Relaxed structures: Si

In pure Si, one Si atom in 32 (site 4 of 4) was replaced by C or As. All runs used one cell of 32 atoms, in which the atoms and the lattice relaxed.

Si (started in P-1), relaxed in r2SCAN (VASP):
{"group": "C2/m", "cell": {"a": 13.833, "b": 3.844, "c": 6.334, "beta": 96.8}, "sites": [["Si", "4i", 0.0556, 0, 0.8743], ["Si", "4i", 0.059, 0.5, 0.6534], ["Si", "4i", 0.2128, 0, 0.0574], ["Si", "4i", 0.2271, 0.5, 0.5855]]}

C substituting for Si (site 4 of 4) in Si (P-1), 1 in 32, relaxed in PBEsol (GPAW):
32
Lattice="6.875 -5.6803 0.0421 6.1717 1.895 6.2016 -0.7052 -7.5744 6.1584" pbc="T T T"
Si 5.997 -5.761 0.808
Si 5.819 -3.786 2.094
Si 5.724 -7.633 2.235
Si 3.471 -3.817 2.551
Si 2.697 -5.757 3.638
Si 2.712 -1.879 3.613
Si 7.243 -3.787 4.002
Si 7.223 -7.558 4.06
Si 7.057 -9.452 5.43
Si 6.996 -5.651 5.433
Si 7.07 -1.872 5.351
Si 3.22 -9.469 5.559
Si 3.28 -1.9 5.838
Si 3.241 -5.615 5.887
Si 10.12 -3.871 5.917
Si 2.215 -7.595 6.517
Si 9.073 -1.891 6.519
Si 8.997 -9.407 6.713
Si 8.973 -5.75 6.685
Si 5.239 -9.459 6.829
Si 5.34 -1.862 6.928
Si 5.278 -5.62 7.001
Si 5.262 -7.585 8.291
Si 5.049 -3.702 8.385
Si 2.886 -7.55 8.745
Si 9.537 -9.182 8.97
Si 9.509 -5.957 8.954
Si 8.902 -11.297 9.825
C 8.886 -7.57 9.871
Si 6.871 -7.576 10.13
Si 6.522 -3.786 10.24
Si 6.353 -5.733 11.572

C substituting for Si (site 4 of 4) in Si (P-1), 1 in 32, relaxed in r2SCAN (VASP):
32
Lattice="6.8806 -5.682 0.0392 6.1741 1.8955 6.2006 -0.7084 -7.5768 6.1604" pbc="T T T"
Si 6 -5.758 0.802
Si 5.823 -3.788 2.098
Si 5.738 -7.634 2.229
Si 3.472 -3.817 2.551
Si 2.699 -5.755 3.638
Si 2.715 -1.883 3.614
Si 7.245 -3.788 4.009
Si 7.228 -7.563 4.06
Si 7.061 -9.456 5.433
Si 7.005 -5.657 5.436
Si 7.075 -1.874 5.362
Si 3.22 -9.471 5.564
Si 3.278 -1.897 5.836
Si 3.242 -5.621 5.884
Si 10.126 -3.863 5.912
Si 2.215 -7.596 6.517
Si 9.079 -1.889 6.521
Si 9.009 -9.41 6.7
Si 8.988 -5.746 6.678
Si 5.246 -9.465 6.83
Si 5.335 -1.865 6.927
Si 5.279 -5.625 6.993
Si 5.248 -7.587 8.288
Si 5.057 -3.708 8.382
Si 2.868 -7.555 8.745
Si 9.516 -5.953 8.947
Si 9.54 -9.192 8.96
Si 8.902 -11.303 9.826
C 8.891 -7.573 9.869
Si 6.854 -7.58 10.134
Si 6.525 -3.786 10.24
Si 6.355 -5.73 11.577

As substituting for Si (site 4 of 4) in Si (P-1), 1 in 32, relaxed in PBEsol (GPAW):
32
Lattice="6.886 -5.8528 0.0316 6.1697 1.9498 6.2612 -0.7148 -7.8035 6.2305" pbc="T T T"
Si 6.025 -5.861 0.826
Si 5.847 -7.808 2.183
Si 5.825 -3.908 2.175
Si 3.462 -3.897 2.601
Si 3.468 -0.007 2.606
Si 2.707 -5.832 3.675
Si 2.716 -1.952 3.655
Si 7.237 -7.801 4.112
Si 7.226 -3.908 4.1
Si 7.026 -9.751 5.456
Si 7.021 -5.852 5.46
Si 7.034 -1.97 5.465
Si 3.271 -5.832 5.919
Si 10.158 -3.921 5.946
Si 3.28 -1.95 5.9
Si 3.253 -9.755 5.969
Si 9.054 -9.734 6.613
Si 2.183 -7.785 6.587
Si 9.053 -5.872 6.609
Si 9.064 -1.973 6.615
Si 5.324 -9.761 7.054
Si 5.312 -5.841 7.054
Si 5.312 -1.947 7.05
Si 5.116 -7.799 8.39
Si 5.13 -3.895 8.41
Si 9.649 -9.818 8.844
Si 9.648 -5.79 8.841
Si 8.876 -11.727 9.934
As 8.89 -7.804 9.915
Si 6.515 -3.901 10.343
Si 6.453 -7.806 10.364
Si 6.319 -5.844 11.703

As substituting for Si (site 4 of 4) in Si (P-1), 1 in 32, relaxed in r2SCAN (VASP):
32
Lattice="6.8945 -5.8461 0.0282 6.174 1.9474 6.2616 -0.7188 -7.7945 6.2347" pbc="T T T"
Si 6.028 -5.852 0.816
Si 5.853 -7.799 2.18
Si 5.833 -3.903 2.175
Si 3.466 -3.892 2.601
Si 3.469 -0.007 2.605
Si 2.709 -5.827 3.674
Si 2.718 -1.95 3.657
Si 7.243 -7.792 4.111
Si 7.233 -3.903 4.101
Si 7.037 -9.74 5.465
Si 7.033 -5.846 5.468
Si 7.042 -1.967 5.473
Si 3.269 -5.829 5.915
Si 10.164 -3.914 5.939
Si 3.276 -1.948 5.9
Si 3.254 -9.744 5.962
Si 9.067 -9.726 6.616
Si 2.185 -7.779 6.592
Si 9.066 -5.862 6.613
Si 9.075 -1.968 6.618
Si 5.323 -9.749 7.048
Si 5.311 -5.836 7.048
Si 5.31 -1.946 7.046
Si 5.117 -7.79 8.394
Si 5.132 -3.893 8.413
Si 9.657 -9.805 8.845
Si 9.656 -5.785 8.843
Si 8.882 -11.712 9.934
As 8.894 -7.796 9.915
Si 6.518 -3.897 10.346
Si 6.45 -7.797 10.369
Si 6.323 -5.838 11.713
